Relaxed structures: Ni5Sn

In Ni5Sn, a fraction x of the Sn atoms was replaced by Ge. Every composition used one cell of 12 atoms with 2 of these sites, and the atoms and the lattice relaxed.

Ni5Sn (started in Cmmm), relaxed in HSE06 (doubtful: the cells may be in different spin or electronic states, so their differences needn't come from the stated change):
{"group": "P2/m", "cell": {"a": 3.704, "b": 3.695, "c": 5.498, "beta": 109.68}, "sites": [["Ni", "1a", 0, 0, 0], ["Ni", "2m", 0.3269, 0, 0.6534], ["Ni", "2n", 0.1717, 0.5, 0.3438], ["Sn", "1e", 0.5, 0.5, 0]]}

Ni5Sn (started in Cmmm), relaxed in HISS:
{"group": "P2/m", "cell": {"a": 3.688, "b": 3.694, "c": 5.441, "beta": 109.8}, "sites": [["Ni", "1a", 0, 0, 0], ["Ni", "2m", 0.3272, 0, 0.655], ["Ni", "2n", 0.1718, 0.5, 0.3432], ["Sn", "1e", 0.5, 0.5, 0]]}

Ni10SnGe (C2/m), spin-polarized, relaxed in PBEsol:
{"group": "C2/m", "cell": {"a": 7.232, "b": 7.156, "c": 5.519, "beta": 109.02}, "sites": [["Ge", "2a", 0, 0, 0], ["Ni", "4e", 0.25, 0.25, 0], ["Ni", "4i", 0.1599, 0, 0.6656], ["Ni", "4i", 0.1693, 0.5, 0.6555], ["Ni", "8j", 0.086, 0.2442, 0.3428], ["Sn", "2b", 0, 0.5, 0]]}

Ni10SnGe (C2/m), spin-polarized, relaxed in HSE06 (doubtful):
{"group": "C2/m", "cell": {"a": 7.161, "b": 7.679, "c": 5.531, "beta": 109.48}, "sites": [["Ge", "2a", 0, 0, 0], ["Ni", "4e", 0.25, 0.25, 0], ["Ni", "4i", 0.1582, 0, 0.6678], ["Ni", "4i", 0.1734, 0.5, 0.6535], ["Ni", "8j", 0.0826, 0.2462, 0.3427], ["Sn", "2b", 0, 0.5, 0]]}

Ni5Ge (P2/m), spin-polarized, relaxed in r2SCAN:
{"group": "P2/m", "cell": {"a": 3.555, "b": 3.516, "c": 5.519, "beta": 108.78}, "sites": [["Ge", "1e", 0.5, 0.5, 0], ["Ni", "1a", 0, 0, 0], ["Ni", "2m", 0.3315, 0, 0.663], ["Ni", "2n", 0.1662, 0.5, 0.3325]]}

Ni5Ge (started in P2/m), spin-polarized, relaxed in PBEsol:
{"group": "Cmmm", "cell": {"a": 3.549, "b": 10.359, "c": 3.507}, "sites": [["Ge", "2c", 0, 0.5, 0.5], ["Ni", "2a", 0, 0, 0], ["Ni", "4i", 0, 0.3317, 0], ["Ni", "4j", 0, 0.1667, 0.5]]}

Ni5Ge (P2/m), spin-polarized, relaxed in HSE06 (doubtful):
{"group": "P2/m", "cell": {"a": 3.619, "b": 3.579, "c": 5.506, "beta": 109.18}, "sites": [["Ge", "1e", 0.5, 0.5, 0], ["Ni", "1a", 0, 0, 0], ["Ni", "2m", 0.3311, 0, 0.6673], ["Ni", "2n", 0.1669, 0.5, 0.3354]]}
